Relaxed structures: NbMo2ReS8

One point defect at a time was put into NbMo2ReS8: Mo vacancy (site 1 of 2); Nb-on-Mo antisite (site 1 of 2); Mo interstitial. The perfect cell has 24 atoms. Its lattice was held, and the atoms relaxed.

A neutral Mo vacancy (site 1 of 2) in NbMo2ReS8 (Pmm2), 24-atom cell, relaxed in r2SCAN+D3(BJ):
{"group": "Amm2", "cell": {"a": 11.954, "b": 6.469, "c": 11.125}, "sites": [["Mo", "2a", 0, 0, 0.331], ["Mo", "2a", 0, 0, 0.8311], ["Mo", "2b", 0.5, 0, 0.1644], ["Nb", "4d", 0, 0.25, 0.5844], ["Re", "4e", 0.5, 0.2486, 0.9189], ["S", "4c", 0.1313, 0, 0.6677], ["S", "4c", 0.1314, 0, 0.1678], ["S", "4c", 0.3742, 0, 0.336], ["S", "4c", 0.3775, 0, 0.8394], ["S", "8f", 0.1286, 0.2499, 0.413], ["S", "8f", 0.3759, 0.2488, 0.0821]]}

A neutral Mo vacancy (site 1 of 2) in NbMo2ReS8 (Pmm2), 24-atom cell, relaxed in rVV10:
{"group": "Amm2", "cell": {"a": 12.065, "b": 6.561, "c": 11.287}, "sites": [["Mo", "2a", 0, 0, 0.3312], ["Mo", "2a", 0, 0, 0.8313], ["Mo", "2b", 0.5, 0, 0.1655], ["Nb", "4d", 0, 0.25, 0.5841], ["Re", "4e", 0.5, 0.2456, 0.9188], ["S", "4c", 0.1318, 0, 0.6676], ["S", "4c", 0.1319, 0, 0.1677], ["S", "4c", 0.3739, 0, 0.3373], ["S", "4c", 0.3758, 0, 0.8375], ["S", "8f", 0.1294, 0.2499, 0.4131], ["S", "8f", 0.3749, 0.2478, 0.0823]]}

A neutral Nb-on-Mo antisite (site 1 of 2) in NbMo2ReS8 (Pmm2), 24-atom cell, relaxed in r2SCAN+D3(BJ):
{"group": "Amm2", "cell": {"a": 11.954, "b": 6.469, "c": 11.125}, "sites": [["Mo", "2a", 0, 0, 0.3324], ["Mo", "2a", 0, 0, 0.8325], ["Mo", "2b", 0.5, 0, 0.1657], ["Nb", "2b", 0.5, 0, 0.6659], ["Nb", "4d", 0, 0.2499, 0.0845], ["Re", "4e", 0.5, 0.2479, 0.9177], ["S", "4c", 0.131, 0, 0.6688], ["S", "4c", 0.1311, 0, 0.1688], ["S", "4c", 0.3712, 0, 0.8373], ["S", "4c", 0.3744, 0, 0.3357], ["S", "8f", 0.1287, 0.2498, 0.414], ["S", "8f", 0.3698, 0.2457, 0.0805]]}

A neutral Nb-on-Mo antisite (site 1 of 2) in NbMo2ReS8 (Pmm2), 24-atom cell, relaxed in rVV10:
{"group": "Amm2", "cell": {"a": 12.065, "b": 6.561, "c": 11.287}, "sites": [["Mo", "2a", 0, 0, 0.3325], ["Mo", "2a", 0, 0, 0.8326], ["Mo", "2b", 0.5, 0, 0.1656], ["Nb", "2b", 0.5, 0, 0.666], ["Nb", "4d", 0, 0.25, 0.0843], ["Re", "4e", 0.5, 0.2479, 0.9177], ["S", "4c", 0.1316, 0, 0.6687], ["S", "4c", 0.1316, 0, 0.1688], ["S", "4c", 0.3704, 0, 0.837], ["S", "4c", 0.3734, 0, 0.3355], ["S", "8f", 0.1295, 0.2498, 0.4142], ["S", "8f", 0.369, 0.246, 0.0807]]}

A neutral Mo interstitial in NbMo2ReS8 (Pmm2), 24-atom cell, relaxed in r2SCAN+D3(BJ) (doubtful: the cells may differ in a second way, such as a distortion that only some of them made, so their differences needn't come from the stated change):
25
Lattice="-3.2346 0 -5.5625 3.2346 0 -5.5625 0 -11.9542 0" pbc="T T T"
S 0.776 -7.391 -8.907
S 0.776 -4.45 -8.896
S -0.847 -10.298 -7.942
S -0.847 -1.483 -7.919
Nb 0.776 -11.836 -6.986
Mo 0.776 -5.952 -6.973
Mo 0.776 -3.001 -6.971
S -0.851 -7.435 -6.006
S 2.403 -7.435 -6.006
S -0.851 -4.43 -6.017
S 2.404 -4.43 -6.017
S -2.458 -10.324 -5.088
S 0.776 -10.341 -5.085
S -2.458 -1.506 -5.105
S 0.776 -1.463 -5.109
Mo -0.865 -11.898 -4.21
Mo 2.418 -11.898 -4.21
Re -0.675 -5.941 -4.103
Re 2.228 -5.941 -4.103
S 0.776 -7.579 -3.256
S 0.776 -4.304 -3.254
S -0.835 -10.298 -2.379
S -0.835 -1.483 -2.357
Mo 0.776 -5.949 -1.53
Nb 0.776 -11.871 -1.387

A neutral Mo interstitial in NbMo2ReS8 (Pmm2), 24-atom cell, relaxed in rVV10 (doubtful: the cells may differ in a second way, such as a distortion that only some of them made, so their differences needn't come from the stated change):
25
Lattice="-3.2805 0 -5.6437 3.2805 0 -5.6437 0 -12.0647 0" pbc="T T T"
S 0.787 -7.486 -9.027
S 0.787 -4.477 -9.034
S -0.856 -10.374 -8.053
S -0.862 -1.49 -8.034
Nb 0.787 -11.934 -7.086
Mo 0.787 -6.014 -7.077
Mo 0.787 -3.037 -7.072
S -0.863 -7.523 -6.097
S 2.438 -7.523 -6.097
S -0.875 -4.47 -6.104
S 2.449 -4.47 -6.104
S -2.493 -10.393 -5.163
S 0.787 -10.416 -5.163
S -2.493 -1.512 -5.179
S 0.787 -1.472 -5.178
Mo -0.879 -11.99 -4.272
Mo 2.454 -11.99 -4.272
Re -0.676 -6.019 -4.154
Re 2.251 -6.019 -4.154
S 0.787 -7.695 -3.307
S 0.787 -4.336 -3.307
S -0.85 -10.374 -2.409
S -0.844 -1.49 -2.39
Mo 0.787 -6.025 -1.576
Nb 0.787 -11.964 -1.403
